Relaxed structures: Sr2AlTaO6

Biaxial strain was applied to Sr2AlTaO6 in the (001) plane. Positive strain is tensile. Indices refer to the conventional cell of the ordered crystal (P4/mmm). The atoms and the rest of the lattice relaxed, so that the only stress is the imposed one.

Sr2AlTaO6 (P4/mmm), +0.5% biaxial strain in the (001) plane, relaxed in r2SCAN (VASP):
{"group": "P4/mmm", "cell": {"a": 3.952, "c": 7.785}, "sites": [["Al", "1d", 0.5, 0.5, 0.5], ["O", "2e", 0, 0.5, 0.5], ["O", "2f", 0, 0.5, 0], ["O", "2h", 0.5, 0.5, 0.2515], ["Sr", "2g", 0, 0, 0.2834], ["Ta", "1c", 0.5, 0.5, 0]]}

Sr2AlTaO6 (P4/mmm), +0.5% biaxial strain in the (001) plane, relaxed in PBE (GPAW):
{"group": "P4/mmm", "cell": {"a": 3.984, "c": 7.874}, "sites": [["Al", "1d", 0.5, 0.5, 0.5], ["O", "2e", 0, 0.5, 0.5], ["O", "2f", 0, 0.5, 0], ["O", "2h", 0.5, 0.5, 0.2505], ["Sr", "2g", 0, 0, 0.2841], ["Ta", "1c", 0.5, 0.5, 0]]}

Sr2AlTaO6 (P4/mmm), +1% biaxial strain in the (001) plane, relaxed in r2SCAN (VASP):
{"group": "P4/mmm", "cell": {"a": 3.971, "c": 7.759}, "sites": [["Al", "1d", 0.5, 0.5, 0.5], ["O", "2e", 0, 0.5, 0.5], ["O", "2f", 0, 0.5, 0], ["O", "2h", 0.5, 0.5, 0.2518], ["Sr", "2g", 0, 0, 0.2833], ["Ta", "1c", 0.5, 0.5, 0]]}

Sr2AlTaO6 (P4/mmm), +1% biaxial strain in the (001) plane, relaxed in PBE (GPAW):
{"group": "P4/mmm", "cell": {"a": 4.004, "c": 7.848}, "sites": [["Al", "1d", 0.5, 0.5, 0.5], ["O", "2e", 0, 0.5, 0.5], ["O", "2f", 0, 0.5, 0], ["O", "2h", 0.5, 0.5, 0.2508], ["Sr", "2g", 0, 0, 0.284], ["Ta", "1c", 0.5, 0.5, 0]]}

Sr2AlTaO6 (P4/mmm), +1.5% biaxial strain in the (001) plane, relaxed in r2SCAN (VASP):
{"group": "P4/mmm", "cell": {"a": 3.991, "c": 7.734}, "sites": [["Al", "1d", 0.5, 0.5, 0.5], ["O", "2e", 0, 0.5, 0.5], ["O", "2f", 0, 0.5, 0], ["O", "2h", 0.5, 0.5, 0.2521], ["Sr", "2g", 0, 0, 0.2832], ["Ta", "1c", 0.5, 0.5, 0]]}

Sr2AlTaO6 (P4/mmm), +1.5% biaxial strain in the (001) plane, relaxed in PBE (GPAW):
{"group": "P4/mmm", "cell": {"a": 4.024, "c": 7.822}, "sites": [["Al", "1d", 0.5, 0.5, 0.5], ["O", "2e", 0, 0.5, 0.5], ["O", "2f", 0, 0.5, 0], ["O", "2h", 0.5, 0.5, 0.2511], ["Sr", "2g", 0, 0, 0.2839], ["Ta", "1c", 0.5, 0.5, 0]]}

Sr2AlTaO6 (P4/mmm), +1.5% biaxial strain in the (001) plane, other dimensions held, relaxed in r2SCAN (VASP):
{"group": "P4/mmm", "cell": {"a": 3.991, "c": 7.813}, "sites": [["Al", "1d", 0.5, 0.5, 0.5], ["O", "2e", 0, 0.5, 0.5], ["O", "2f", 0, 0.5, 0], ["O", "2h", 0.5, 0.5, 0.251], ["Sr", "2g", 0, 0, 0.2838], ["Ta", "1c", 0.5, 0.5, 0]]}

Sr2AlTaO6 (P4/mmm), +1.5% biaxial strain in the (001) plane, other dimensions held, relaxed in PBE (GPAW):
{"group": "P4/mmm", "cell": {"a": 4.024, "c": 7.902}, "sites": [["Al", "1d", 0.5, 0.5, 0.5], ["O", "2e", 0, 0.5, 0.5], ["O", "2f", 0, 0.5, 0], ["O", "2h", 0.5, 0.5, 0.25], ["Sr", "2g", 0, 0, 0.2844], ["Ta", "1c", 0.5, 0.5, 0]]}
